Relaxed structures: FeIrPt6

In FeIrPt6, every Ir atom was replaced by Co or Ni. Each began in the structure of FeIrPt6, and the atoms and the lattice relaxed within its symmetry.

FeIrPt6 (I4/mmm), spin-polarized, relaxed in r2SCAN (VASP):
{"group": "I4/mmm", "cell": {"a": 3.884, "c": 15.779}, "sites": [["Fe", "2a", 0, 0, 0], ["Ir", "2b", 0, 0, 0.5], ["Pt", "4e", 0, 0, 0.2535], ["Pt", "8g", 0, 0.5, 0.1189]]}

FeCoPt6 (I4/mmm), spin-polarized, relaxed in r2SCAN (VASP):
{"group": "I4/mmm", "cell": {"a": 3.865, "c": 15.551}, "sites": [["Co", "2b", 0, 0, 0.5], ["Fe", "2a", 0, 0, 0], ["Pt", "4e", 0, 0, 0.25], ["Pt", "8g", 0, 0.5, 0.1162]]}

FeCoPt6 (I4/mmm), spin-polarized, relaxed in PBEsol (VASP):
{"group": "I4/mmm", "cell": {"a": 3.837, "c": 15.305}, "sites": [["Co", "2b", 0, 0, 0.5], ["Fe", "2a", 0, 0, 0], ["Pt", "4e", 0, 0, 0.2511], ["Pt", "8g", 0, 0.5, 0.1157]]}

FeNiPt6 (I4/mmm), spin-polarized, relaxed in PBEsol (VASP):
{"group": "I4/mmm", "cell": {"a": 3.856, "c": 15.173}, "sites": [["Fe", "2a", 0, 0, 0], ["Ni", "2b", 0, 0, 0.5], ["Pt", "4e", 0, 0, 0.2521], ["Pt", "8g", 0, 0.5, 0.1155]]}
